Computed properties of Ga6AsBi5 (C222)

Ga6AsBi5 was modelled from Ga6AsSb5 (C222; itself made from GaSb by substitution) by replacing Sb by Bi.

How was it computed?
Structure relaxed by r2SCAN in the program VASP. Relaxed separately: PBEsol (VASP) and the machine-learned potential PET-MAD-S 1.6.

Computing times, on virtual CPUs of a shared Intel Xeon server
Method | k-points | One run
r2SCAN (VASP) | 6×6×6 | not given
r2SCAN (GPAW) | 6×6×6 | 8.2 min on 8 CPUs
PBEsol (VASP) | 6×6×6 | not given
r2SCAN-L (VASP) | 6×6×6 | not given
PET-MAD-S 1.6 | n/a | under 1 s on 1 CPU
One run is the wall time to compute the 12-atom cell from scratch, at fixed geometry with those k-points, plus any analysis of its bands, orbitals and charges, which differs between methods.

Where are the atoms?
The crystal is orthorhombic (C222). Its primitive cell in POSCAR format:
Ga6AsBi5
1.0
3.1175 -9.3405 0
3.1175 9.3405 0
0 0 6.2407
Ga As Bi
6 1 5
Direct
0.8416 0.6862 0.7312
0.3138 0.1584 0.2688
0.5 0 0.7613
0.6862 0.8416 0.2688
0 0.5 0.2387
0.1584 0.3138 0.7312
0 0 0.5
0.1616 0.8384 0
0.6661 0.3339 0.5
0.8384 0.1616 0
0.3339 0.6661 0.5
0.5 0.5 0

What does the calculation predict?
Property | r2SCAN | PBEsol | PET-MAD-S 1.6
Formation energy (eV/atom) | −0.071 | 0.013 | −0.074
Volume per atom (Å³) | 30.29 | 30.01 | 30.39
Bulk modulus (GPa) | n/a | n/a | 45

It has no band gap in r2SCAN.

What is known of its stability?
At 0 K, PET-MAD-S 1.6 finds no imaginary vibration in a supercell of 24 atoms.